Trigonal CdMnTe2 from first principles

The starting structure is that of MnTe (P6_3/mmc), with 1/2 of the Mn replaced by Cd in one ordered arrangement.

Method
VASP relaxed the cell in PBE, with PBE PAW potentials (Mn_pv, Cd, Te), a 500 eV cutoff, Gaussian smearing of 0.1 eV. That geometry also served for r2SCAN (VASP). A copy was also relaxed with the machine-learned potential SevenNet-l3i5.

Computing times, on virtual CPUs of a shared server
Method | k-points | One run
PBE (VASP) | 5×5×5 | 3 min on 8 CPUs
r2SCAN (VASP) | 5×5×5 | 7.6 min on 16 CPUs
SevenNet-l3i5 | n/a | under 1 s on 1 CPU
One run is the wall time to compute the 12-atom cell from scratch, at fixed geometry with those k-points, plus any analysis of its bands, orbitals and charges, which differs between methods.

The formation energy's elemental references include antiferromagnetic fcc Mn. Bulk CdMnTe2 was computed with parallel spins. At its relaxed geometry under PBE, the lower of two antiparallel starts ends about 100 meV per magnetic atom lower, so the moment, gap and stability given are not the ground state's.

Properties
Formation energy (eV/atom): PBE gives −0.148, SevenNet-l3i5 gives −0.188
Spin moment per atom (μB): PBE gives 1.22, r2SCAN gives 1.25
Volume per atom (Å³): PBE gives 26.93, SevenNet-l3i5 gives 26.72
Bulk modulus (GPa): SevenNet-l3i5 gives 46

It has no band gap in PBE, and the states at the Fermi level are mainly Mn d and Te p.

Experiment
A sample of this composition has been made, with a cell that fits F-43m (Soares, 2023).

Stability
At 0 K, SevenNet-l3i5 finds no imaginary vibration in a supercell of 24 atoms.

Structure
data_CdMnTe2
_symmetry_space_group_name_H-M 'P312'
_symmetry_Int_Tables_number 149
_cell_length_a 7.367
_cell_length_b 7.367
_cell_length_c 6.877
_cell_angle_alpha 90
_cell_angle_beta 90
_cell_angle_gamma 120
loop_
_atom_site_label
_atom_site_fract_x
_atom_site_fract_y
_atom_site_fract_z
Mn1 0.3333 0.6667 0
Mn2 0.3333 0.6667 0.5
Mn3 0.6667 0.3333 0.5
Cd1 0 0 0
Cd2 0 0 0.5
Cd3 0.6667 0.3333 0
Te1 0.009 0.6575 0.2567